Relaxed structures: TiSnO4

In TiSnO4, every Ti atom was replaced by V or Zr. Each began in the structure of TiSnO4, and the atoms and the lattice relaxed within its symmetry.

TiSnO4 (Pnc2), relaxed in r2SCAN (VASP):
{"group": "Pnc2", "cell": {"a": 5.062, "b": 4.657, "c": 5.676}, "sites": [["O", "4c", 0.1608, 0.7374, 0.3832], ["O", "4c", 0.3182, 0.2212, 0.109], ["Sn", "2b", 0.5, 0, 0.8321], ["Ti", "2a", 0, 0, 0.1837]]}

TiSnO4 (Pnc2), relaxed in rSCAN (VASP):
{"group": "Pnc2", "cell": {"a": 5.059, "b": 4.654, "c": 5.665}, "sites": [["O", "4c", 0.1608, 0.7371, 0.3833], ["O", "4c", 0.3184, 0.2212, 0.109], ["Sn", "2b", 0.5, 0, 0.832], ["Ti", "2a", 0, 0, 0.1835]]}

VSnO4 (Pnc2), spin-polarized, relaxed in PBE (VASP):
{"group": "Pnc2", "cell": {"a": 5.07, "b": 4.648, "c": 5.721}, "sites": [["O", "4c", 0.1515, 0.7409, 0.3825], ["O", "4c", 0.3134, 0.218, 0.1111], ["Sn", "2b", 0.5, 0, 0.8333], ["V", "2a", 0, 0, 0.1794]]}

VSnO4 (Pnc2), spin-polarized, relaxed in rSCAN (VASP):
{"group": "Pnc2", "cell": {"a": 4.973, "b": 4.611, "c": 5.655}, "sites": [["O", "4c", 0.1543, 0.7402, 0.3865], ["O", "4c", 0.3145, 0.2203, 0.1089], ["Sn", "2b", 0.5, 0, 0.8316], ["V", "2a", 0, 0, 0.1775]]}

ZrSnO4 (Pnc2), relaxed in r2SCAN (VASP):
{"group": "Pnc2", "cell": {"a": 5.233, "b": 4.915, "c": 5.697}, "sites": [["O", "4c", 0.1754, 0.7172, 0.3916], ["O", "4c", 0.3249, 0.2346, 0.0991], ["Sn", "2b", 0.5, 0, 0.827], ["Zr", "2a", 0, 0, 0.1916]]}

ZrSnO4 (Pnc2), relaxed in PBE (VASP):
{"group": "Pnc2", "cell": {"a": 5.283, "b": 4.943, "c": 5.773}, "sites": [["O", "4c", 0.1735, 0.7185, 0.3903], ["O", "4c", 0.324, 0.2327, 0.1009], ["Sn", "2b", 0.5, 0, 0.828], ["Zr", "2a", 0, 0, 0.1896]]}

ZrSnO4 (Pnc2), relaxed in rSCAN (VASP):
{"group": "Pnc2", "cell": {"a": 5.227, "b": 4.909, "c": 5.687}, "sites": [["O", "4c", 0.1754, 0.7172, 0.3918], ["O", "4c", 0.3247, 0.2347, 0.0989], ["Sn", "2b", 0.5, 0, 0.8269], ["Zr", "2a", 0, 0, 0.1918]]}

ZrSnO4 (Pnc2), held on the lattice of TiSnO4, relaxed in r2SCAN (VASP):
{"group": "Pnc2", "cell": {"a": 5.062, "b": 4.657, "c": 5.676}, "sites": [["O", "4c", 0.1797, 0.7239, 0.4029], ["O", "4c", 0.3197, 0.2455, 0.0879], ["Sn", "2b", 0.5, 0, 0.8222], ["Zr", "2a", 0, 0, 0.1962]]}

ZrSnO4 (Pnc2), held on the lattice of TiSnO4, relaxed in PBE (VASP):
{"group": "Pnc2", "cell": {"a": 5.105, "b": 4.7, "c": 5.755}, "sites": [["O", "4c", 0.1773, 0.7244, 0.4008], ["O", "4c", 0.32, 0.2432, 0.0906], ["Sn", "2b", 0.5, 0, 0.8234], ["Zr", "2a", 0, 0, 0.1939]]}

ZrSnO4 (Pnc2), held on the lattice of TiSnO4, relaxed in rSCAN (VASP):
{"group": "Pnc2", "cell": {"a": 5.059, "b": 4.652, "c": 5.666}, "sites": [["O", "4c", 0.18, 0.7238, 0.4031], ["O", "4c", 0.3194, 0.2454, 0.0877], ["Sn", "2b", 0.5, 0, 0.8217], ["Zr", "2a", 0, 0, 0.1966]]}
